Co3NiCu2 (P4mm)

The starting structure is that of Co (Fm-3m), with 1/6 of the Co replaced by Ni and 1/3 of the Co replaced by Cu in one ordered arrangement.

How was it computed?
The geometry is from PBEsol (VASP, 500 eV cutoff) under symmetry constraints. Values from the machine-learned potential PET-OMat-S and r2SCAN (VASP) follow a separate relaxation.

Computing times, on virtual CPUs of a shared Intel Xeon server
Method | k-points | One run
PBEsol (VASP) | 15×15×4 | not given
r2SCAN (VASP) | 15×15×4 | not given
SCAN+rVV10 (VASP) | 15×15×4 | not given
PET-OMat-S | n/a | under 1 s on 1 CPU
PBEsol+DMFT (w2dynamics) | 22×22×6 | 15 min on 16 CPUs
One run is the wall time to compute the 6-atom cell from scratch, at fixed geometry with those k-points, plus any analysis of its bands, orbitals and charges, which differs between methods. DMFT's k-points and times are for primitive cells, which can have fewer atoms, and one run covers its bands and all the iterations of its loop.

The density of states is a broadened average over interpolated bands, and can be 20% or more from the value at the Fermi level itself. Bulk Co3NiCu2 was computed with parallel spins. At its relaxed geometry under PBEsol, the lower of two antiparallel starts ends within 15 meV per magnetic atom, so the true order is left open. The k-mesh alone can make changes of about 3% in the density of states, so its trend here is hardly resolved.

Where are the atoms?
The crystal is tetragonal (P4mm). Its primitive cell in extended XYZ format, in Å:
6
Lattice="-2.4587 0 0 0 -2.4587 0 0 0 10.62" pbc="T T T"
Co 0 0 10.537
Co -1.229 -1.229 5.412
Co 0 0 7.065
Ni -1.229 -1.229 8.83
Cu -1.229 -1.229 1.74
Cu 0 0 3.586

What does the calculation predict?
Property | PBEsol | PET-OMat-S | r2SCAN
Formation energy (eV/atom) | 0.068 | 0.060 | 0.047
Spin moment per atom (μB) | 0.89 | n/a | 1.03
Volume per atom (Å³) | 10.70 | 11.16 | 11.04
Bulk modulus (GPa) | n/a | 170 | n/a
Density of states at E_F (states/eV per atom) | 0.99 | n/a | 0.65

It has no band gap in PBEsol, and the states at the Fermi level are mainly Co d. Dynamical mean-field theory (PBEsol+DMFT in w2dynamics; U = 7.3 eV and J = 0.88 eV on Co d; U = 8.5 eV and J = 0.93 eV on Ni d) describes the paramagnet at 600 K. Such results depend on U and J. The paramagnet is a metal whose quasiparticles are damped, so its mass enhancement is rough. It has a mass enhancement of 2.4 and unscreened d moments of up to 1.1 μB.

What is known of its stability?
At 0 K, PET-OMat-S finds no imaginary vibration at the zone centre. In PBEsol it is unstable against its elements.